Relaxed structures: Ge6SnSi3C6

Biaxial strain was applied to Ge6SnSi3C6 in the (001) plane. Positive strain is tensile. Indices refer to the conventional cell of the ordered crystal (Pm). The atoms and the rest of the lattice relaxed, so that the only stress is the imposed one.

Ge6SnSi3C6 (Pm), relaxed in HSE06 (VASP):
{"group": "Pm", "cell": {"a": 5.843, "b": 6.83, "c": 5.92, "beta": 108.66}, "sites": [["C", "1a", 0.9874, 0, 0.0108], ["C", "1b", 0.4833, 0.5, 0.4698], ["C", "2c", 0.0077, 0.2493, 0.4924], ["C", "2c", 0.5009, 0.2268, 0.0068], ["Ge", "1a", 0.4981, 0, 0.5172], ["Ge", "1b", 0.022, 0.5, 0.0069], ["Ge", "2c", 0.1352, 0.2146, 0.8653], ["Ge", "2c", 0.6329, 0.2716, 0.3635], ["Si", "1a", 0.0869, 0, 0.3552], ["Si", "1a", 0.6434, 0, 0.922], ["Si", "1b", 0.1426, 0.5, 0.4088], ["Sn", "1b", 0.5829, 0.5, 0.8532]]}

Ge6SnSi3C6 (Pm), relaxed in PBEsol (VASP):
{"group": "Pm", "cell": {"a": 5.845, "b": 6.836, "c": 5.918, "beta": 108.56}, "sites": [["C", "1a", 0.9875, 0, 0.0112], ["C", "1b", 0.4818, 0.5, 0.468], ["C", "2c", 0.008, 0.2493, 0.4922], ["C", "2c", 0.5014, 0.2266, 0.0073], ["Ge", "1a", 0.4976, 0, 0.5177], ["Ge", "1b", 0.0219, 0.5, 0.0063], ["Ge", "2c", 0.1357, 0.214, 0.8651], ["Ge", "2c", 0.6333, 0.2718, 0.3637], ["Si", "1a", 0.0863, 0, 0.3552], ["Si", "1a", 0.6444, 0, 0.9228], ["Si", "1b", 0.1418, 0.5, 0.4097], ["Sn", "1b", 0.5818, 0.5, 0.8525]]}

Ge6SnSi3C6 (Pm), -1% biaxial strain in the (001) plane, relaxed in HSE06 (VASP):
{"group": "Pm", "cell": {"a": 5.784, "b": 6.761, "c": 5.931, "beta": 108.43}, "sites": [["C", "1a", 0.9882, 0, 0.012], ["C", "1b", 0.483, 0.5, 0.4698], ["C", "2c", 0.0076, 0.2495, 0.4926], ["C", "2c", 0.5009, 0.227, 0.007], ["Ge", "1a", 0.4992, 0, 0.5192], ["Ge", "1b", 0.0225, 0.5, 0.009], ["Ge", "2c", 0.1348, 0.2146, 0.8645], ["Ge", "2c", 0.6326, 0.2715, 0.362], ["Si", "1a", 0.0872, 0, 0.3553], ["Si", "1a", 0.644, 0, 0.9223], ["Si", "1b", 0.1418, 0.5, 0.4091], ["Sn", "1b", 0.5822, 0.5, 0.8511]]}

Ge6SnSi3C6 (Pm), -1% biaxial strain in the (001) plane, relaxed in PBEsol (VASP):
{"group": "Pm", "cell": {"a": 5.786, "b": 6.768, "c": 5.931, "beta": 108.33}, "sites": [["C", "1a", 0.9885, 0, 0.0127], ["C", "1b", 0.4816, 0.5, 0.4682], ["C", "2c", 0.0078, 0.2495, 0.4923], ["C", "2c", 0.5013, 0.227, 0.0075], ["Ge", "1a", 0.499, 0, 0.52], ["Ge", "1b", 0.0224, 0.5, 0.0085], ["Ge", "2c", 0.1352, 0.214, 0.8641], ["Ge", "2c", 0.6328, 0.2717, 0.362], ["Si", "1a", 0.0868, 0, 0.3553], ["Si", "1a", 0.6451, 0, 0.9231], ["Si", "1b", 0.141, 0.5, 0.4099], ["Sn", "1b", 0.5812, 0.5, 0.8503]]}

Ge6SnSi3C6 (Pm), -1% biaxial strain in the (001) plane, relaxed in r2SCAN (VASP):
{"group": "Pm", "cell": {"a": 5.803, "b": 6.775, "c": 5.947, "beta": 108.41}, "sites": [["C", "1a", 0.9874, 0, 0.0132], ["C", "1b", 0.4817, 0.5, 0.4689], ["C", "2c", 0.008, 0.2495, 0.4918], ["C", "2c", 0.5013, 0.2264, 0.007], ["Ge", "1a", 0.4991, 0, 0.5195], ["Ge", "1b", 0.0222, 0.5, 0.0085], ["Ge", "2c", 0.1349, 0.2149, 0.8652], ["Ge", "2c", 0.6323, 0.2708, 0.3624], ["Si", "1a", 0.0881, 0, 0.3557], ["Si", "1a", 0.644, 0, 0.9219], ["Si", "1b", 0.1415, 0.5, 0.4082], ["Sn", "1b", 0.5828, 0.5, 0.8513]]}

Ge6SnSi3C6 (Pm), +1% biaxial strain in the (001) plane, relaxed in HSE06 (VASP):
{"group": "Pm", "cell": {"a": 5.901, "b": 6.898, "c": 5.91, "beta": 108.9}, "sites": [["C", "1a", 0.9868, 0, 0.0097], ["C", "1b", 0.4836, 0.5, 0.4698], ["C", "2c", 0.0077, 0.2489, 0.4924], ["C", "2c", 0.5009, 0.2265, 0.0066], ["Ge", "1a", 0.4971, 0, 0.5154], ["Ge", "1b", 0.0216, 0.5, 0.005], ["Ge", "2c", 0.1356, 0.2147, 0.8661], ["Ge", "2c", 0.6331, 0.2715, 0.3648], ["Si", "1a", 0.0867, 0, 0.3551], ["Si", "1a", 0.6428, 0, 0.9218], ["Si", "1b", 0.1434, 0.5, 0.4085], ["Sn", "1b", 0.5836, 0.5, 0.855]]}

Ge6SnSi3C6 (Pm), +1% biaxial strain in the (001) plane, relaxed in PBEsol (VASP):
{"group": "Pm", "cell": {"a": 5.903, "b": 6.905, "c": 5.906, "beta": 108.81}, "sites": [["C", "1a", 0.9866, 0, 0.01], ["C", "1b", 0.482, 0.5, 0.4678], ["C", "2c", 0.0081, 0.2491, 0.4921], ["C", "2c", 0.5014, 0.2263, 0.007], ["Ge", "1a", 0.4965, 0, 0.5157], ["Ge", "1b", 0.0215, 0.5, 0.0043], ["Ge", "2c", 0.1361, 0.214, 0.866], ["Ge", "2c", 0.6337, 0.2718, 0.3651], ["Si", "1a", 0.0859, 0, 0.3552], ["Si", "1a", 0.6438, 0, 0.9225], ["Si", "1b", 0.1427, 0.5, 0.4096], ["Sn", "1b", 0.5825, 0.5, 0.8545]]}

Ge6SnSi3C6 (Pm), +1% biaxial strain in the (001) plane, relaxed in r2SCAN (VASP):
{"group": "Pm", "cell": {"a": 5.921, "b": 6.912, "c": 5.926, "beta": 108.87}, "sites": [["C", "1a", 0.9858, 0, 0.0109], ["C", "1b", 0.4821, 0.5, 0.4686], ["C", "2c", 0.0083, 0.249, 0.4919], ["C", "2c", 0.5014, 0.2259, 0.0065], ["Ge", "1a", 0.4969, 0, 0.5154], ["Ge", "1b", 0.0211, 0.5, 0.0047], ["Ge", "2c", 0.1357, 0.215, 0.8669], ["Ge", "2c", 0.633, 0.2709, 0.365], ["Si", "1a", 0.0875, 0, 0.3556], ["Si", "1a", 0.6427, 0, 0.9212], ["Si", "1b", 0.1432, 0.5, 0.4079], ["Sn", "1b", 0.5841, 0.5, 0.8551]]}

Ge6SnSi3C6 (Pm), +2% biaxial strain in the (001) plane, relaxed in HSE06 (VASP):
{"group": "Pm", "cell": {"a": 5.901, "b": 6.966, "c": 5.96, "beta": 109.13}, "sites": [["C", "1a", 0.9912, 0, 0.0138], ["C", "1b", 0.5303, 0.5, 0.5161], ["C", "2c", 0.5076, 0.2485, 0.9923], ["C", "2c", 0.9936, 0.2264, 0.4992], ["Ge", "1a", 0.4863, 0, 0.5038], ["Ge", "1b", 0.9968, 0.5, 0.9789], ["Ge", "2c", 0.1332, 0.2148, 0.8642], ["Ge", "2c", 0.6341, 0.2714, 0.3667], ["Si", "1a", 0.0784, 0, 0.3578], ["Si", "1a", 0.645, 0, 0.9133], ["Si", "1b", 0.5917, 0.5, 0.8558], ["Sn", "1b", 0.1433, 0.5, 0.4156]]}

Ge6SnSi3C6 (Pm), +2% biaxial strain in the (001) plane, relaxed in PBEsol (VASP):
{"group": "Pm", "cell": {"a": 5.895, "b": 6.973, "c": 5.961, "beta": 109.05}, "sites": [["C", "1a", 0.9911, 0, 0.0141], ["C", "1b", 0.5324, 0.5, 0.5178], ["C", "2c", 0.5079, 0.2488, 0.9919], ["C", "2c", 0.9933, 0.226, 0.4986], ["Ge", "1a", 0.4862, 0, 0.5046], ["Ge", "1b", 0.9976, 0.5, 0.9789], ["Ge", "2c", 0.1332, 0.214, 0.8636], ["Ge", "2c", 0.6337, 0.2718, 0.3661], ["Si", "1a", 0.0776, 0, 0.3568], ["Si", "1a", 0.6448, 0, 0.9143], ["Si", "1b", 0.5905, 0.5, 0.8564], ["Sn", "1b", 0.1437, 0.5, 0.4168]]}

Ge6SnSi3C6 (Pm), +2% biaxial strain in the (001) plane, relaxed in r2SCAN (VASP):
{"group": "Pm", "cell": {"a": 5.917, "b": 6.98, "c": 5.979, "beta": 109.11}, "sites": [["C", "1a", 0.9901, 0, 0.0149], ["C", "1b", 0.5316, 0.5, 0.5176], ["C", "2c", 0.508, 0.2486, 0.9915], ["C", "2c", 0.9937, 0.2257, 0.4987], ["Ge", "1a", 0.4863, 0, 0.5041], ["Ge", "1b", 0.997, 0.5, 0.9793], ["Ge", "2c", 0.1324, 0.2152, 0.8642], ["Ge", "2c", 0.6339, 0.2708, 0.3668], ["Si", "1a", 0.0789, 0, 0.3579], ["Si", "1a", 0.6445, 0, 0.9126], ["Si", "1b", 0.5922, 0.5, 0.8559], ["Sn", "1b", 0.1433, 0.5, 0.4152]]}

Ge6SnSi3C6 (Pm), +2% biaxial strain in the (001) plane, other dimensions held, relaxed in HSE06 (VASP):
{"group": "Pm", "cell": {"a": 5.932, "b": 6.966, "c": 5.96, "beta": 109.0}, "sites": [["C", "1a", 0.9906, 0, 0.0136], ["C", "1b", 0.53, 0.5, 0.5161], ["C", "2c", 0.5076, 0.2487, 0.9924], ["C", "2c", 0.9936, 0.2264, 0.4991], ["Ge", "1a", 0.4855, 0, 0.5035], ["Ge", "1b", 0.9958, 0.5, 0.9786], ["Ge", "2c", 0.1333, 0.2149, 0.8643], ["Ge", "2c", 0.6348, 0.2713, 0.3671], ["Si", "1a", 0.0785, 0, 0.3577], ["Si", "1a", 0.645, 0, 0.9132], ["Si", "1b", 0.5919, 0.5, 0.8559], ["Sn", "1b", 0.1441, 0.5, 0.4155]]}

Ge6SnSi3C6 (Pm), +2% biaxial strain in the (001) plane, other dimensions held, relaxed in PBEsol (VASP):
{"group": "Pm", "cell": {"a": 5.93, "b": 6.973, "c": 5.961, "beta": 108.91}, "sites": [["C", "1a", 0.9904, 0, 0.014], ["C", "1b", 0.532, 0.5, 0.5177], ["C", "2c", 0.5079, 0.2489, 0.992], ["C", "2c", 0.9933, 0.2261, 0.4986], ["Ge", "1a", 0.4853, 0, 0.5041], ["Ge", "1b", 0.9965, 0.5, 0.9787], ["Ge", "2c", 0.1334, 0.2141, 0.8638], ["Ge", "2c", 0.6344, 0.2717, 0.3665], ["Si", "1a", 0.0777, 0, 0.3567], ["Si", "1a", 0.6448, 0, 0.914], ["Si", "1b", 0.5908, 0.5, 0.8565], ["Sn", "1b", 0.1446, 0.5, 0.4167]]}

Ge6SnSi3C6 (Pm), +2% biaxial strain in the (001) plane, other dimensions held, relaxed in r2SCAN (VASP):
{"group": "Pm", "cell": {"a": 5.949, "b": 6.98, "c": 5.979, "beta": 108.99}, "sites": [["C", "1a", 0.9895, 0, 0.0148], ["C", "1b", 0.5312, 0.5, 0.5177], ["C", "2c", 0.5081, 0.2487, 0.9916], ["C", "2c", 0.9937, 0.2258, 0.4986], ["Ge", "1a", 0.4855, 0, 0.5036], ["Ge", "1b", 0.9961, 0.5, 0.9791], ["Ge", "2c", 0.1325, 0.2153, 0.8643], ["Ge", "2c", 0.6346, 0.2707, 0.3672], ["Si", "1a", 0.079, 0, 0.3579], ["Si", "1a", 0.6445, 0, 0.9124], ["Si", "1b", 0.5924, 0.5, 0.856], ["Sn", "1b", 0.144, 0.5, 0.4152]]}
